Li2GaBSe4 (I-4)

This crystal was modelled from Li2AlBS4 (I-4) by replacing Al by Sc, then replacing Sc by Ga, then replacing S by Se.

The geometry is from r2SCAN (our DFT code, 500 eV cutoff) under symmetry constraints. Single-point runs followed with the hybrid HSE06 (VASP). Values from PBEsol (our DFT code) and the machine-learned potential MACE-MPA-0 follow a separate relaxation.

Computing times, on virtual CPUs of a shared AMD EPYC server
Method | k-points | One run
r2SCAN (our DFT code) | 6×6×6 | 64 s on 1 CPU
PBEsol (our DFT code) | 6×6×6 | 40 s on 1 CPU
LAK (VASP) | 6×6×6 | not given
SCAN+rVV10 (VASP) | 6×6×6 | not given
PBEsol0 (VASP) | 4×4×4 | not given
HSE06 (VASP) | 4×4×4 | not given
MACE-MPA-0 | n/a | under 1 s on 1 CPU
One run is the wall time to compute the 8-atom cell from scratch, at fixed geometry with those k-points, plus any analysis of its bands, orbitals and charges, which differs between methods.

The crystal is tetragonal (I-4). Its primitive cell in POSCAR format:
Li2GaBSe4
1.0
-2.8885 2.8885 4.9407
2.8885 -2.8885 4.9407
2.8885 2.8885 -4.9407
Li B Ga Se
2 1 1 4
Direct
0 0 0
0.25 0.75 0.5
0.75 0.25 0.5
0.5 0.5 0
0.4286 0.9163 0.0748
0.0837 0.1585 0.5123
0.8415 0.3538 0.9252
0.6462 0.5714 0.4877

Li has 4 Se at 2.50 to 2.61 Å; Ga has 4 Se at 2.42 Å; B has 4 Se at 2.08 Å.

Property | Method and value
Band gap (eV) | r2SCAN gives 3.01, HSE06 gives 3.48, PBEsol gives 2.45
Formation energy (eV/atom) | r2SCAN gives −0.851, PBEsol gives −0.717, MACE-MPA-0 gives −0.714
Volume per atom (Å³) | r2SCAN gives 20.61, PBEsol gives 20.26, MACE-MPA-0 gives 21.28
Mean static permittivity | r2SCAN gives 8.1, PBEsol gives 8.7
Bulk modulus (GPa) | PBEsol gives 46, MACE-MPA-0 gives 40
Harmonic-mean electron mass (m_e) | r2SCAN gives 0.448, PBEsol gives 0.463

In r2SCAN the gap is direct; the valence edge is mainly Se p; the conduction edge is mainly Li p, Ga p and B p.

At 0 K, r2SCAN finds no imaginary vibration at the zone centre.